Relaxed structures: Pt2Te3

A uniaxial stress strained Pt2Te3 along [0001]. Positive strain is tensile. The atoms and the rest of the lattice relaxed, so that the only stress is the imposed one.

Pt2Te3 (R-3m), relaxed in PBE+D3(BJ) (VASP):
{"group": "R-3m", "cell": {"a": 4.018, "c": 49.944}, "sites": [["Pt", "6c", 0, 0, 0.3477], ["Pt", "6c", 0, 0, 0.4488], ["Te", "6c", 0, 0, 0.0387], ["Te", "6c", 0, 0, 0.1426], ["Te", "6c", 0, 0, 0.2457]]}

Pt2Te3 (R-3m), +1.2% uniaxial strain along [0001], relaxed in PBE+D3(BJ) (VASP):
{"group": "R-3m", "cell": {"a": 4.008, "c": 50.56}, "sites": [["Pt", "6c", 0, 0, 0.3477], ["Pt", "6c", 0, 0, 0.4488], ["Te", "6c", 0, 0, 0.0386], ["Te", "6c", 0, 0, 0.1424], ["Te", "6c", 0, 0, 0.2456]]}

Pt2Te3 (R-3m), +2.4% uniaxial strain along [0001], relaxed in PBE+D3(BJ) (VASP):
{"group": "R-3m", "cell": {"a": 3.998, "c": 51.159}, "sites": [["Pt", "6c", 0, 0, 0.3477], ["Pt", "6c", 0, 0, 0.4487], ["Te", "6c", 0, 0, 0.0384], ["Te", "6c", 0, 0, 0.1423], ["Te", "6c", 0, 0, 0.2455]]}

Pt2Te3 (R-3m), +3.6% uniaxial strain along [0001], relaxed in PBE+D3(BJ) (VASP):
{"group": "R-3m", "cell": {"a": 3.99, "c": 51.759}, "sites": [["Pt", "6c", 0, 0, 0.3476], ["Pt", "6c", 0, 0, 0.4487], ["Te", "6c", 0, 0, 0.0383], ["Te", "6c", 0, 0, 0.1421], ["Te", "6c", 0, 0, 0.2453]]}

Pt2Te3 (R-3m), +3.6% uniaxial strain along [0001], other dimensions held, relaxed in PBE+D3(BJ) (VASP):
{"group": "R-3m", "cell": {"a": 4.018, "c": 51.759}, "sites": [["Pt", "6c", 0, 0, 0.3475], ["Pt", "6c", 0, 0, 0.4486], ["Te", "6c", 0, 0, 0.0379], ["Te", "6c", 0, 0, 0.1418], ["Te", "6c", 0, 0, 0.2452]]}
